Relaxed structures: ScGaAl2O6

Biaxial strain was applied to ScGaAl2O6 in the (10-10) plane. Positive strain is tensile. The atoms and the rest of the lattice relaxed, so that the only stress is the imposed one.

ScGaAl2O6 (R3), +1.2% biaxial strain in the (10-10) plane, relaxed in LDA (VASP):
10
Lattice="4.5124 2.4883 1.3976 4.5124 -2.4891 1.3989 4.5209 0.0008 -2.8229" pbc="T T T"
O 7.954 -0.626 -1.516
O 5.586 0.955 -1.389
O 5.579 -1.697 -0.121
Ga 1.905 -0.007 0.008
Al 4.707 0 -0.016
Al 8.836 0.003 -0.011
Sc 11.667 0.009 -0.032
O 7.959 1.636 0.194
O 7.957 -1.016 1.267
O 5.58 0.744 1.484

ScGaAl2O6 (R3), +2.4% biaxial strain in the (10-10) plane, relaxed in LDA (VASP):
10
Lattice="4.5628 2.5173 1.3742 4.5628 -2.519 1.3771 4.5807 0.0016 -2.8089" pbc="T T T"
O 8.05 -0.636 -1.523
O 5.657 0.969 -1.387
O 5.643 -1.718 -0.127
Sc 11.797 0.016 -0.069
Ga 1.922 -0.014 0.017
Al 4.754 0.001 -0.033
Al 8.944 0.007 -0.024
O 8.063 1.655 0.162
O 8.058 -1.028 1.242
O 5.643 0.749 1.456

ScGaAl2O6 (R3), +3.6% biaxial strain in the (10-10) plane, relaxed in LDA (VASP):
10
Lattice="4.6114 2.5464 1.3463 4.6114 -2.5489 1.3507 4.6444 0.0025 -2.8027" pbc="T T T"
O 8.144 -0.643 -1.546
O 5.728 0.982 -1.393
O 5.711 -1.742 -0.139
Al 4.798 0.005 -0.057
Sc 11.931 0.019 -0.119
Ga 1.931 -0.023 0.027
Al 9.053 0.011 -0.049
O 8.174 1.673 0.116
O 8.161 -1.035 1.208
O 5.704 0.752 1.423

ScGaAl2O6 (R3), +3.6% biaxial strain in the (10-10) plane, other dimensions held, relaxed in LDA (VASP):
10
Lattice="4.6223 2.5477 1.4198 4.6223 -2.5477 1.4198 4.6223 0 -2.8396" pbc="T T T"
O 8.149 -0.651 -1.517
O 5.723 0.975 -1.39
O 5.711 -1.745 -0.111
Ga 1.925 -0.014 0.019
Al 4.8 0.004 -0.01
Al 9.043 0.009 0.009
Sc 11.933 0.013 -0.015
O 8.167 1.687 0.199
O 8.168 -1.031 1.307
O 5.717 0.755 1.509
